Computed properties of Nb3Ge5As (C2)

Nb3Ge5As was built from TaGe2 (P6222) by replacing 16.7% of the Ge by As in an ordered pattern, then replacing Ta by Nb.

r2SCAN: meta-GGA DFT, gave the structure
HSE06: hybrid DFT, relaxed for itself
PBEsol: plane-wave DFT, relaxed for itself

Computing times, on virtual CPUs of a shared AMD EPYC server
Method | k-points | One run
r2SCAN | 7×7×5 | 1.8 min on 1 CPU
PBEsol | 7×7×5 | 73 s on 1 CPU
r2SCAN+SOC | 7×7×5 | 2.2 min on 2 CPUs
HSE06 | 7×7×5 | 92 s on 6 CPUs
HISS | 7×7×5 | 1.9 min on 6 CPUs
One run is the wall time to compute the 9-atom cell from scratch, at fixed geometry with those k-points, plus any analysis of its bands, orbitals and charges, which differs between methods.

HSE06 tends to make a metal's bands too wide and its moments too large, so a GGA is often nearer to measurement. The density of states is a broadened average over interpolated bands, and can be 20% or more from the value at the Fermi level itself.

Property | Method and value
Formation energy (eV/atom) | r2SCAN gives −0.330, HSE06 gives −0.413, PBEsol gives −0.442
Volume per atom (Å³) | r2SCAN gives 16.24, HSE06 gives 16.01, PBEsol gives 15.92
Bulk modulus (GPa) | PBEsol gives 156
Density of states at E_F (states/eV per atom) | r2SCAN gives 0.32, HSE06 gives 0.25, PBEsol gives 0.35
Shear modulus (GPa) | PBEsol gives 114
Debye temperature from elasticity (K) | PBEsol gives 485

It has no band gap in r2SCAN, and the states at the Fermi level are mainly Nb d. It has none in HSE06 or HISS either.

At 0 K, r2SCAN finds no imaginary vibration at the zone centre.

The crystal is monoclinic (C2). Its primitive cell in fractional coordinates:
a, b, c = 4.995, 4.996, 6.761 Å; α, β, γ = 89.76°, 90.49°, 119.99°
As 0.1614 0.3228 0
Ge 0.8304 0.1647 0.3381
Ge 0.6712 0.8339 0.666
Ge 0.8373 0.6746 0
Ge 0.1627 0.8339 0.334
Ge 0.3343 0.1647 0.6619
Nb 0.5018 0.0037 0
Nb 0.4987 0.5009 0.3287
Nb 0.0021 0.5009 0.6713